Crystal record: TiIrRh (P2/m)

TiIrRh was derived from TiIr2 (C2/m) by making a 1 + 1 superlattice of Ir and Rh (010) planes.

The geometry is from r2SCAN (our DFT code, 500 eV cutoff) under symmetry constraints. Values from the hybrid HSE06 (our DFT code), PBEsol (our DFT code) and the machine-learned potential MACE-MPA-0 follow a separate relaxation.

Computing times, on virtual CPUs of a shared AMD EPYC server
Method | k-points | One run
r2SCAN (our DFT code) | 8×6×4 | 1.9 min on 1 CPU
r2SCAN (VASP) | 8×6×4 | not given
PBEsol (our DFT code) | 8×6×4 | 66 s on 1 CPU
MS1 (VASP) | 8×6×4 | not given
r2SCAN+SOC (our DFT code) | 8×6×4 | 89 s on 4 CPUs
HSE06 (our DFT code) | 8×6×4 | 78 s on 8 CPUs
MACE-MPA-0 | n/a | under 1 s on 1 CPU
One run is the wall time to compute the 12-atom cell from scratch, at fixed geometry with those k-points, plus any analysis of its bands, orbitals and charges, which differs between methods.

HSE06 tends to make a metal's bands too wide and its moments too large, so a GGA is often nearer to measurement. The density of states is a broadened average over interpolated bands, and can be 20% or more from the value at the Fermi level itself.

The crystal is monoclinic (P2/m). Its primitive cell in fractional coordinates:
a, b, c = 3.887, 5.383, 8.544 Å; α, β, γ = 104.82°, 90°, 90°
Ti 0 0.8117 0.6473
Ti 0.5 0.8159 0.1487
Ti 0 0.1883 0.3527
Ti 0.5 0.1841 0.8513
Rh 0 0 0
Rh 0 0.5 0
Rh 0 0.3236 0.6763
Rh 0 0.6764 0.3237
Ir 0.5 0 0.5
Ir 0.5 0.5 0.5
Ir 0.5 0.3236 0.1767
Ir 0.5 0.6764 0.8233

At 0 K, PBEsol finds no imaginary vibration at the zone centre.

Property | r2SCAN | HSE06 | PBEsol | MACE-MPA-0
Formation energy (eV/atom) | −0.772 | −0.870 | −0.716 | −0.708
Volume per atom (Å³) | 14.40 | 14.22 | 14.17 | 14.63
Bulk modulus (GPa) | n/a | n/a | 265 | 237
Density of states within 0.4 eV of E_F (states/eV per atom) | 0.64 | 0.44 | 0.68 | n/a
Shear modulus (GPa) | n/a | n/a | 135 | 105
Debye temperature from elasticity (K) | n/a | n/a | 435 | 387

It has no band gap in r2SCAN, and the states at the Fermi level are mainly Rh d, Ir d and Ti d. It has none in HSE06 either.